Relaxed structures: In2AlN2P

Films of In2AlN2P with (010) faces were cut to different thicknesses. Each has the bulk's composition, and bare surfaces. Indices refer to the conventional cell of the ordered crystal (Imm2). The in-plane lattice was held at the bulk's, and all atoms relaxed.

In2AlN2P (Imm2), relaxed in PBEsol (VASP):
{"group": "Imm2", "cell": {"a": 3.228, "b": 4.979, "c": 10.501}, "sites": [["Al", "2a", 0, 0, 0.0359], ["In", "2a", 0, 0, 0.3391], ["In", "2a", 0, 0, 0.6419], ["N", "2b", 0, 0.5, 0.6403], ["N", "2b", 0, 0.5, 0.9994], ["P", "2b", 0, 0.5, 0.3433]]}

The (010) surface of In2AlN2P (Imm2), 5.0 Å film, relaxed in PBEsol (VASP):
12
Lattice="10.5027 0 0 0 3.2276 0 0 0 15.4945" pbc="T T F"
P 6.825 0 5.89
In 9.053 1.614 6.258
N 0.166 0 6.764
N 3.647 0 6.874
Al 4.789 1.614 6.866
In 1.776 1.614 7.006
In 7.028 0 8.489
Al 10.04 0 8.628
N 8.899 1.614 8.62
N 5.417 1.614 8.731
In 3.802 0 9.236
P 1.574 1.614 9.605

The (010) surface of In2AlN2P (Imm2), 7.5 Å film, relaxed in PBEsol (VASP):
18
Lattice="10.5027 0 0 0 3.2276 0 0 0 17.9891" pbc="T T F"
P 6.907 0 6.29
In 1.706 1.614 6.47
In 8.999 1.614 6.645
N 3.88 0 6.795
N 10.473 0 6.833
Al 4.911 1.614 6.994
In 3.563 0 8.995
In 6.988 0 8.995
Al 10.157 0 8.995
P 1.576 1.614 8.995
N 5.29 1.614 8.995
N 8.951 1.614 8.995
Al 4.911 1.614 10.995
N 3.88 0 11.194
N 10.473 0 11.156
In 8.999 1.614 11.344
In 1.706 1.614 11.519
P 6.907 0 11.699

The (010) surface of In2AlN2P (Imm2), 10.0 Å film, relaxed in PBEsol (VASP):
24
Lattice="10.5027 0 0 0 3.2276 0 0 0 20.4836" pbc="T T F"
P 6.84 0 6.036
In 9.011 1.614 6.367
N 3.544 0 6.569
N 0.171 0 6.667
In 1.811 1.614 6.653
Al 4.651 1.614 6.772
In 6.842 0 8.621
Al 10.26 0 8.577
N 5.185 1.614 8.606
N 9.208 1.614 8.845
P 1.694 1.614 9.315
In 3.799 0 9.369
In 9.05 1.614 11.115
P 6.945 0 11.169
N 3.956 0 11.639
N 10.436 0 11.877
In 1.59 1.614 11.862
Al 5.009 1.614 11.907
Al 9.903 0 13.712
In 7.063 0 13.83
N 5.423 1.614 13.816
N 8.795 1.614 13.915
In 3.76 0 14.117
P 1.589 1.614 14.447
